Mg5STe3Se (Cm)

This crystal was built from Cd5SSe4 (Imm2; itself made from CdSe by substitution) by replacing Cd by Mg, then replacing 75% of the Se by Te in an ordered pattern.

Structure relaxed by HSE06 in the program VASP. Also run on that structure: G0W0@r2SCAN (VASP).

Computing times, on virtual CPUs of a shared Intel Xeon server
Method | k-points | One run
HSE06 (VASP) | 4×4×4 | 6.2 min on 16 CPUs
r2SCAN (VASP) | 6×6×6 | 7.6 min on 2 CPUs
SCAN (VASP) | 6×6×6 | 13 min on 1 CPU
TASK (VASP) | 6×6×6 | 7.5 min on 1 CPU
DD-PBE0 (VASP) | 3×3×3 | 2.5 min on 4 CPUs
G0W0@r2SCAN (VASP) | 3×3×3 | 17 min on 16 CPUs
evGW0@r2SCAN (VASP) | 2×2×2 | 6.3 min on 16 CPUs
One run is the wall time to compute the 10-atom cell from scratch, at fixed geometry with those k-points, plus any analysis of its bands, orbitals and charges, which differs between methods. One run of DD-PBE0 (VASP) leaves out the run for its permittivity. Semilocal runs correct the energies, forces and stresses of HSE06 (VASP) for a coarse k-mesh, and a single run's time leaves them out.

The G0W0@r2SCAN gap is rough, as its basis and k-mesh aren't fully converged. Spin-orbit coupling is left out of the properties listed below, though the crystal holds Te. The formation energy's elemental references include the S8 molecule. The HSE06 k-mesh is coarse, which can put its gap about 0.05 eV off.

data_Mg5STe3Se
_symmetry_space_group_name_H-M 'Cm'
_symmetry_Int_Tables_number 8
_cell_length_a 22.782
_cell_length_b 4.376
_cell_length_c 6.167
_cell_angle_alpha 90
_cell_angle_beta 105.7
_cell_angle_gamma 90
loop_
_atom_site_label
_atom_site_fract_x
_atom_site_fract_y
_atom_site_fract_z
S1 0.997 0 0.7439
Te1 0.1985 0 0.951
Te2 0.5975 0 0.3509
Te3 0.4022 0 0.154
Se1 0.8049 0 0.552
Mg1 0.7077 0 0.6888
Mg2 0.0881 0 0.0691
Mg3 0.4998 0 0.5405
Mg4 0.9043 0 0.8808
Mg5 0.3001 0 0.3189

Property | HSE06 | G0W0@r2SCAN
Band gap (eV) | 2.75 | 3.45
Formation energy (eV/atom) | −1.186 | n/a
Volume per atom (Å³) | 29.59 | n/a

In HSE06 the gap is direct; the valence edge is mainly Te p; the conduction edge is mainly Mg s and Te s. The self-consistent evGW0@r2SCAN in the program VASP gives a band gap of 3.49 eV. PBEsol in the program VASP disagrees on the band gap, giving 1.82 eV.

At 0 K, the machine-learned potential PET-MAD-S 1.6 finds no imaginary vibration in a supercell of 80 atoms. Its HSE06 energy of mixing from Mg5SSe4 and Mg5STe4 in the Imm2 structure is +7 meV/atom.